Relaxed structures: BaPtAl2

In BaPtAl2, every Pt atom was replaced by Cu, Rh or Ag. Each began in the structure of BaPtAl2, and the atoms and the lattice relaxed within its symmetry.

BaPtAl2 (R-3m), relaxed in r2SCAN (our DFT code):
{"group": "R-3m", "cell": {"a": 4.335, "c": 18.365}, "sites": [["Al", "6c", 0, 0, 0.1938], ["Ba", "3a", 0, 0, 0], ["Pt", "3b", 0, 0, 0.5]]}

BaPtAl2 (R-3m), relaxed in PBEsol (our DFT code):
{"group": "R-3m", "cell": {"a": 4.314, "c": 17.992}, "sites": [["Al", "6c", 0, 0, 0.1957], ["Ba", "3a", 0, 0, 0], ["Pt", "3b", 0, 0, 0.5]]}

BaPtAl2 (R-3m), relaxed in AM05 (VASP):
{"group": "R-3m", "cell": {"a": 4.318, "c": 18.02}, "sites": [["Al", "6c", 0, 0, 0.195], ["Ba", "3a", 0, 0, 0], ["Pt", "3b", 0, 0, 0.5]]}

BaPtAl2 (R-3m), relaxed in r2SCAN-L (VASP):
{"group": "R-3m", "cell": {"a": 4.343, "c": 18.215}, "sites": [["Al", "6c", 0, 0, 0.1949], ["Ba", "3a", 0, 0, 0], ["Pt", "3b", 0, 0, 0.5]]}

BaCuAl2 (R-3m), relaxed in PBEsol (our DFT code):
{"group": "R-3m", "cell": {"a": 4.238, "c": 18.416}, "sites": [["Al", "6c", 0, 0, 0.1978], ["Ba", "3a", 0, 0, 0], ["Cu", "3b", 0, 0, 0.5]]}

BaCuAl2 (R-3m), relaxed in AM05 (VASP):
{"group": "R-3m", "cell": {"a": 4.253, "c": 18.43}, "sites": [["Al", "6c", 0, 0, 0.1972], ["Ba", "3a", 0, 0, 0], ["Cu", "3b", 0, 0, 0.5]]}

BaCuAl2 (R-3m), relaxed in r2SCAN-L (VASP):
{"group": "R-3m", "cell": {"a": 4.277, "c": 18.63}, "sites": [["Al", "6c", 0, 0, 0.1967], ["Ba", "3a", 0, 0, 0], ["Cu", "3b", 0, 0, 0.5]]}

BaRhAl2 (R-3m), relaxed in PBEsol (our DFT code):
{"group": "R-3m", "cell": {"a": 4.285, "c": 17.995}, "sites": [["Al", "6c", 0, 0, 0.1945], ["Ba", "3a", 0, 0, 0], ["Rh", "3b", 0, 0, 0.5]]}

BaRhAl2 (R-3m), relaxed in AM05 (VASP):
{"group": "R-3m", "cell": {"a": 4.293, "c": 18.017}, "sites": [["Al", "6c", 0, 0, 0.1939], ["Ba", "3a", 0, 0, 0], ["Rh", "3b", 0, 0, 0.5]]}

BaRhAl2 (R-3m), relaxed in r2SCAN-L (VASP):
{"group": "R-3m", "cell": {"a": 4.323, "c": 18.201}, "sites": [["Al", "6c", 0, 0, 0.193], ["Ba", "3a", 0, 0, 0], ["Rh", "3b", 0, 0, 0.5]]}

BaAgAl2 (R-3m), relaxed in AM05 (VASP):
{"group": "R-3m", "cell": {"a": 4.445, "c": 18.291}, "sites": [["Ag", "3b", 0, 0, 0.5], ["Al", "6c", 0, 0, 0.1991], ["Ba", "3a", 0, 0, 0]]}

BaAgAl2 (R-3m), relaxed in r2SCAN-L (VASP):
{"group": "R-3m", "cell": {"a": 4.49, "c": 18.511}, "sites": [["Ag", "3b", 0, 0, 0.5], ["Al", "6c", 0, 0, 0.1991], ["Ba", "3a", 0, 0, 0]]}

BaCuAl2 (R-3m), held on the lattice of BaPtAl2, relaxed in r2SCAN (our DFT code):
{"group": "R-3m", "cell": {"a": 4.335, "c": 18.364}, "sites": [["Al", "6c", 0, 0, 0.1956], ["Ba", "3a", 0, 0, 0], ["Cu", "3b", 0, 0, 0.5]]}

BaCuAl2 (R-3m), held on the lattice of BaPtAl2, relaxed in PBEsol (our DFT code):
{"group": "R-3m", "cell": {"a": 4.314, "c": 17.992}, "sites": [["Al", "6c", 0, 0, 0.197], ["Ba", "3a", 0, 0, 0], ["Cu", "3b", 0, 0, 0.5]]}

BaCuAl2 (R-3m), held on the lattice of BaPtAl2, relaxed in AM05 (VASP):
{"group": "R-3m", "cell": {"a": 4.318, "c": 18.021}, "sites": [["Al", "6c", 0, 0, 0.1965], ["Ba", "3a", 0, 0, 0], ["Cu", "3b", 0, 0, 0.5]]}

BaCuAl2 (R-3m), held on the lattice of BaPtAl2, relaxed in r2SCAN-L (VASP):
{"group": "R-3m", "cell": {"a": 4.343, "c": 18.216}, "sites": [["Al", "6c", 0, 0, 0.1964], ["Ba", "3a", 0, 0, 0], ["Cu", "3b", 0, 0, 0.5]]}
